Relaxed structures: Hf2TiS4Se2

In Hf2TiS4Se2, one Se atom in 8 was replaced by As, Br or Bi. All runs used one cell of 36 atoms, in which the atoms and the lattice relaxed.

Hf2TiS4Se2 (P-3m1), relaxed in r2SCAN+D3(BJ) (VASP):
{"group": "P-3m1", "cell": {"a": 3.601, "c": 17.727}, "sites": [["Hf", "2c", 0, 0, 0.3207], ["S", "2d", "1/3", "2/3", 0.0746], ["S", "2d", "1/3", "2/3", 0.7593], ["Se", "2d", "1/3", "2/3", 0.4129], ["Ti", "1a", 0, 0, 0]]}

Hf2TiS4Se2 (P-3m1), relaxed in rev-vdW-DF2 (VASP):
{"group": "P-3m1", "cell": {"a": 3.592, "c": 17.64}, "sites": [["Hf", "2c", 0, 0, 0.3206], ["S", "2d", "1/3", "2/3", 0.0759], ["S", "2d", "1/3", "2/3", 0.7609], ["Se", "2d", "1/3", "2/3", 0.415], ["Ti", "1a", 0, 0, 0]]}

As substituting for Se in Hf2TiS4Se2 (P-3m1), 1 in 8, relaxed in r2SCAN+D3(BJ) (VASP):
{"group": "P3m1", "cell": {"a": 7.17, "c": 17.783}, "sites": [["As", "1a", 0, 0, 0.5819], ["Hf", "1b", "1/3", "2/3", 0.3207], ["Hf", "1b", "1/3", "2/3", 0.6792], ["Hf", "3d", 0.3304, 0.1652, 0.6801], ["Hf", "3d", 0.3332, 0.1666, 0.3207], ["S", "1a", 0, 0, 0.2406], ["S", "1a", 0, 0, 0.9253], ["S", "1c", "2/3", "1/3", 0.0749], ["S", "1c", "2/3", "1/3", 0.7593], ["S", "3d", 0.1669, 0.3338, 0.0752], ["S", "3d", 0.1678, 0.3356, 0.7601], ["S", "3d", 0.5, 0.0001, 0.2405], ["S", "3d", 0.5003, 0.0007, 0.9256], ["Se", "1c", "2/3", "1/3", 0.4129], ["Se", "3d", 0.0004, 0.5002, 0.586], ["Se", "3d", 0.1666, 0.3332, 0.413], ["Ti", "1b", "1/3", "2/3", 0.9954], ["Ti", "3d", 0.3296, 0.1648, 0.002]]}

As substituting for Se in Hf2TiS4Se2 (P-3m1), 1 in 8, relaxed in rev-vdW-DF2 (VASP):
{"group": "P3m1", "cell": {"a": 7.154, "c": 17.659}, "sites": [["As", "1a", 0, 0, 0.5789], ["Hf", "1b", "1/3", "2/3", 0.3211], ["Hf", "1b", "1/3", "2/3", 0.6792], ["Hf", "3d", 0.3308, 0.1654, 0.6797], ["Hf", "3d", 0.3333, 0.1666, 0.3209], ["S", "1a", 0, 0, 0.2391], ["S", "1a", 0, 0, 0.9237], ["S", "1c", "2/3", "1/3", 0.0759], ["S", "1c", "2/3", "1/3", 0.7608], ["S", "3d", 0.0001, 0.5, 0.2391], ["S", "3d", 0.167, 0.334, 0.0768], ["S", "3d", 0.1677, 0.3354, 0.7614], ["S", "3d", 0.5005, 0.0011, 0.9244], ["Se", "1c", "2/3", "1/3", 0.4154], ["Se", "3d", 0.0004, 0.5002, 0.5834], ["Se", "3d", 0.1664, 0.3328, 0.4157], ["Ti", "1b", "1/3", "2/3", 0.9926], ["Ti", "3d", 0.3271, 0.1636, 0.0031]]}

Br substituting for Se in Hf2TiS4Se2 (P-3m1), 1 in 8, relaxed in r2SCAN+D3(BJ) (VASP):
{"group": "P3m1", "cell": {"a": 7.182, "c": 17.794}, "sites": [["Br", "1a", 0, 0, 0.584], ["Hf", "1b", "1/3", "2/3", 0.3196], ["Hf", "1b", "1/3", "2/3", 0.6797], ["Hf", "3d", 0.3335, 0.1668, 0.3197], ["Hf", "3d", 0.3419, 0.171, 0.6818], ["S", "1a", 0, 0, 0.2401], ["S", "1a", 0, 0, 0.9251], ["S", "1c", "2/3", "1/3", 0.0748], ["S", "1c", "2/3", "1/3", 0.7632], ["S", "3d", 0.0001, 0.5, 0.2401], ["S", "3d", 0.1651, 0.3301, 0.7592], ["S", "3d", 0.1668, 0.3335, 0.0749], ["S", "3d", 0.5, 0.0001, 0.925], ["Se", "1c", "2/3", "1/3", 0.4121], ["Se", "3d", 0.1668, 0.3337, 0.4121], ["Se", "3d", 0.501, 0.0021, 0.5877], ["Ti", "1b", "1/3", "2/3", 0.9989], ["Ti", "3d", 0.3324, 0.1662, 0.0004]]}

Br substituting for Se in Hf2TiS4Se2 (P-3m1), 1 in 8, relaxed in rev-vdW-DF2 (VASP):
{"group": "P3m1", "cell": {"a": 7.164, "c": 17.708}, "sites": [["Br", "1a", 0, 0, 0.5825], ["Hf", "1b", "1/3", "2/3", 0.3194], ["Hf", "1b", "1/3", "2/3", 0.6798], ["Hf", "3d", 0.3335, 0.1668, 0.3195], ["Hf", "3d", 0.3416, 0.1708, 0.6819], ["S", "1a", 0, 0, 0.2384], ["S", "1a", 0, 0, 0.9239], ["S", "1c", "2/3", "1/3", 0.0759], ["S", "1c", "2/3", "1/3", 0.7649], ["S", "3d", 0, 0.5, 0.2383], ["S", "3d", 0.1652, 0.3303, 0.7611], ["S", "3d", 0.1668, 0.3335, 0.0761], ["S", "3d", 0.5, 0, 0.9238], ["Se", "1c", "2/3", "1/3", 0.414], ["Se", "3d", 0.1669, 0.3339, 0.4139], ["Se", "3d", 0.501, 0.0021, 0.5857], ["Ti", "1b", "1/3", "2/3", 0.9991], ["Ti", "3d", 0.3324, 0.1662, 0.0003]]}

Bi substituting for Se in Hf2TiS4Se2 (P-3m1), 1 in 8, relaxed in r2SCAN+D3(BJ) (VASP):
{"group": "P3m1", "cell": {"a": 7.171, "c": 18.05}, "sites": [["Bi", "1a", 0, 0, 0.5659], ["Hf", "1b", "1/3", "2/3", 0.3147], ["Hf", "1b", "1/3", "2/3", 0.6827], ["Hf", "3d", 0.3334, 0.1667, 0.3167], ["Hf", "3d", 0.3368, 0.1684, 0.688], ["S", "1a", 0, 0, 0.2383], ["S", "1a", 0, 0, 0.9269], ["S", "1c", "2/3", "1/3", 0.0746], ["S", "1c", "2/3", "1/3", 0.7657], ["S", "3d", 0.0001, 0.5001, 0.9269], ["S", "3d", 0.1666, 0.3332, 0.0748], ["S", "3d", 0.1677, 0.3354, 0.7633], ["S", "3d", 0.5007, 0.0014, 0.2374], ["Se", "1c", "2/3", "1/3", 0.4083], ["Se", "3d", 0.1678, 0.3356, 0.4073], ["Se", "3d", 0.5005, 0.0009, 0.592], ["Ti", "1b", "1/3", "2/3", 0.001], ["Ti", "3d", 0.3332, 0.1666, 0.001]]}

Bi substituting for Se in Hf2TiS4Se2 (P-3m1), 1 in 8, relaxed in rev-vdW-DF2 (VASP):
{"group": "P3m1", "cell": {"a": 7.143, "c": 17.974}, "sites": [["Bi", "1a", 0, 0, 0.5634], ["Hf", "1b", "1/3", "2/3", 0.3142], ["Hf", "1b", "1/3", "2/3", 0.6831], ["Hf", "3d", 0.3334, 0.1667, 0.3166], ["Hf", "3d", 0.3376, 0.1688, 0.6883], ["S", "1a", 0, 0, 0.2367], ["S", "1a", 0, 0, 0.9256], ["S", "1c", "2/3", "1/3", 0.0758], ["S", "1c", "2/3", "1/3", 0.7683], ["S", "3d", 0.1667, 0.3335, 0.0761], ["S", "3d", 0.1677, 0.3355, 0.7652], ["S", "3d", 0.5, 0.0001, 0.9256], ["S", "3d", 0.5009, 0.0018, 0.2356], ["Se", "1c", "2/3", "1/3", 0.4104], ["Se", "3d", 0.1681, 0.3362, 0.4093], ["Se", "3d", 0.5006, 0.0011, 0.5898], ["Ti", "1b", "1/3", "2/3", 0.9995], ["Ti", "3d", 0.3322, 0.1661, 0.0014]]}
